Relaxed structures: LiAgGa2S4

Biaxial strain was applied to LiAgGa2S4 in the (001) plane. Positive strain is tensile. The atoms and the rest of the lattice relaxed, so that the only stress is the imposed one.

LiAgGa2S4 (I-42m), relaxed in HSE06 (our DFT code):
{"group": "I-42m", "cell": {"a": 5.283, "c": 11.891}, "sites": [["Ag", "2b", 0, 0, 0.5], ["Ga", "4d", 0, 0.5, 0.25], ["Li", "2a", 0, 0, 0], ["S", "8i", 0.2396, 0.2396, 0.1373]]}

LiAgGa2S4 (I-42m), relaxed in WC (GPAW):
{"group": "I-42m", "cell": {"a": 5.273, "c": 11.794}, "sites": [["Ag", "2b", 0, 0, 0.5], ["Ga", "4d", 0, 0.5, 0.25], ["Li", "2a", 0, 0, 0], ["S", "8i", 0.2418, 0.2418, 0.1343]]}

LiAgGa2S4 (I-42m), relaxed in HISS (our DFT code):
{"group": "I-42m", "cell": {"a": 5.247, "c": 11.871}, "sites": [["Ag", "2b", 0, 0, 0.5], ["Ga", "4d", 0, 0.5, 0.25], ["Li", "2a", 0, 0, 0], ["S", "8i", 0.2395, 0.2395, 0.1382]]}

LiAgGa2S4 (I-42m), relaxed in LDA (SIESTA):
{"group": "I-42m", "cell": {"a": 5.216, "c": 11.593}, "sites": [["Ag", "2b", 0, 0, 0.5], ["Ga", "4d", 0, 0.5, 0.25], ["Li", "2a", 0, 0, 0], ["S", "8i", 0.2398, 0.2398, 0.1333]]}

LiAgGa2S4 (I-42m), -1.2% biaxial strain in the (001) plane, relaxed in HSE06 (our DFT code):
{"group": "I-42m", "cell": {"a": 5.219, "c": 12.04}, "sites": [["Ag", "2b", 0, 0, 0.5], ["Ga", "4d", 0, 0.5, 0.25], ["Li", "2a", 0, 0, 0], ["S", "8i", 0.2396, 0.2396, 0.1374]]}

LiAgGa2S4 (I-42m), -1.2% biaxial strain in the (001) plane, relaxed in r2SCAN (our DFT code):
{"group": "I-42m", "cell": {"a": 5.206, "c": 12.015}, "sites": [["Ag", "2b", 0, 0, 0.5], ["Ga", "4d", 0, 0.5, 0.25], ["Li", "2a", 0, 0, 0], ["S", "8i", 0.2402, 0.2402, 0.137]]}

LiAgGa2S4 (I-42m), -1.2% biaxial strain in the (001) plane, relaxed in HISS (our DFT code):
{"group": "I-42m", "cell": {"a": 5.185, "c": 12.019}, "sites": [["Ag", "2b", 0, 0, 0.5], ["Ga", "4d", 0, 0.5, 0.25], ["Li", "2a", 0, 0, 0], ["S", "8i", 0.2396, 0.2396, 0.1383]]}

LiAgGa2S4 (I-42m), -1.2% biaxial strain in the (001) plane, relaxed in LDA (SIESTA):
{"group": "I-42m", "cell": {"a": 5.154, "c": 11.753}, "sites": [["Ag", "2b", 0, 0, 0.5], ["Ga", "4d", 0, 0.5, 0.25], ["Li", "2a", 0, 0, 0], ["S", "8i", 0.2397, 0.2397, 0.1336]]}

LiAgGa2S4 (I-42m), +1.2% biaxial strain in the (001) plane, relaxed in HSE06 (our DFT code):
{"group": "I-42m", "cell": {"a": 5.346, "c": 11.74}, "sites": [["Ag", "2b", 0, 0, 0.5], ["Ga", "4d", 0, 0.5, 0.25], ["Li", "2a", 0, 0, 0], ["S", "8i", 0.2396, 0.2396, 0.1372]]}

LiAgGa2S4 (I-42m), +1.2% biaxial strain in the (001) plane, relaxed in r2SCAN (our DFT code):
{"group": "I-42m", "cell": {"a": 5.333, "c": 11.707}, "sites": [["Ag", "2b", 0, 0, 0.5], ["Ga", "4d", 0, 0.5, 0.25], ["Li", "2a", 0, 0, 0], ["S", "8i", 0.2402, 0.2402, 0.1367]]}

LiAgGa2S4 (I-42m), +1.2% biaxial strain in the (001) plane, relaxed in HISS (our DFT code):
{"group": "I-42m", "cell": {"a": 5.311, "c": 11.719}, "sites": [["Ag", "2b", 0, 0, 0.5], ["Ga", "4d", 0, 0.5, 0.25], ["Li", "2a", 0, 0, 0], ["S", "8i", 0.2395, 0.2395, 0.1382]]}

LiAgGa2S4 (I-42m), +1.2% biaxial strain in the (001) plane, relaxed in LDA (SIESTA):
{"group": "I-42m", "cell": {"a": 5.279, "c": 11.429}, "sites": [["Ag", "2b", 0, 0, 0.5], ["Ga", "4d", 0, 0.5, 0.25], ["Li", "2a", 0, 0, 0], ["S", "8i", 0.24, 0.24, 0.1331]]}

LiAgGa2S4 (I-42m), +2.4% biaxial strain in the (001) plane, relaxed in HSE06 (our DFT code):
{"group": "I-42m", "cell": {"a": 5.409, "c": 11.586}, "sites": [["Ag", "2b", 0, 0, 0.5], ["Ga", "4d", 0, 0.5, 0.25], ["Li", "2a", 0, 0, 0], ["S", "8i", 0.2397, 0.2397, 0.1371]]}

LiAgGa2S4 (I-42m), +2.4% biaxial strain in the (001) plane, relaxed in r2SCAN (our DFT code):
{"group": "I-42m", "cell": {"a": 5.396, "c": 11.549}, "sites": [["Ag", "2b", 0, 0, 0.5], ["Ga", "4d", 0, 0.5, 0.25], ["Li", "2a", 0, 0, 0], ["S", "8i", 0.2402, 0.2402, 0.1366]]}

LiAgGa2S4 (I-42m), +2.4% biaxial strain in the (001) plane, relaxed in WC (GPAW):
{"group": "I-42m", "cell": {"a": 5.4, "c": 11.463}, "sites": [["Ag", "2b", 0, 0, 0.5], ["Ga", "4d", 0, 0.5, 0.25], ["Li", "2a", 0, 0, 0], ["S", "8i", 0.2422, 0.2422, 0.134]]}

LiAgGa2S4 (I-42m), +2.4% biaxial strain in the (001) plane, relaxed in HISS (our DFT code):
{"group": "I-42m", "cell": {"a": 5.374, "c": 11.565}, "sites": [["Ag", "2b", 0, 0, 0.5], ["Ga", "4d", 0, 0.5, 0.25], ["Li", "2a", 0, 0, 0], ["S", "8i", 0.2396, 0.2396, 0.1381]]}

LiAgGa2S4 (I-42m), +2.4% biaxial strain in the (001) plane, relaxed in LDA (SIESTA):
{"group": "I-42m", "cell": {"a": 5.342, "c": 11.263}, "sites": [["Ag", "2b", 0, 0, 0.5], ["Ga", "4d", 0, 0.5, 0.25], ["Li", "2a", 0, 0, 0], ["S", "8i", 0.2402, 0.2402, 0.1328]]}

LiAgGa2S4 (I-42m), +2.4% biaxial strain in the (001) plane, other dimensions held, relaxed in HSE06 (our DFT code):
{"group": "I-42m", "cell": {"a": 5.409, "c": 11.891}, "sites": [["Ag", "2b", 0, 0, 0.5], ["Ga", "4d", 0, 0.5, 0.25], ["Li", "2a", 0, 0, 0], ["S", "8i", 0.2412, 0.2412, 0.1385]]}

LiAgGa2S4 (I-42m), +2.4% biaxial strain in the (001) plane, other dimensions held, relaxed in r2SCAN (our DFT code):
{"group": "I-42m", "cell": {"a": 5.396, "c": 11.864}, "sites": [["Ag", "2b", 0, 0, 0.5], ["Ga", "4d", 0, 0.5, 0.25], ["Li", "2a", 0, 0, 0], ["S", "8i", 0.2419, 0.2419, 0.1381]]}

LiAgGa2S4 (I-42m), +2.4% biaxial strain in the (001) plane, other dimensions held, relaxed in HISS (our DFT code):
{"group": "I-42m", "cell": {"a": 5.374, "c": 11.87}, "sites": [["Ag", "2b", 0, 0, 0.5], ["Ga", "4d", 0, 0.5, 0.25], ["Li", "2a", 0, 0, 0], ["S", "8i", 0.2411, 0.2411, 0.1396]]}

LiAgGa2S4 (I-42m), +2.4% biaxial strain in the (001) plane, other dimensions held, relaxed in LDA (SIESTA):
{"group": "I-42m", "cell": {"a": 5.342, "c": 11.593}, "sites": [["Ag", "2b", 0, 0, 0.5], ["Ga", "4d", 0, 0.5, 0.25], ["Li", "2a", 0, 0, 0], ["S", "8i", 0.2422, 0.2422, 0.1343]]}
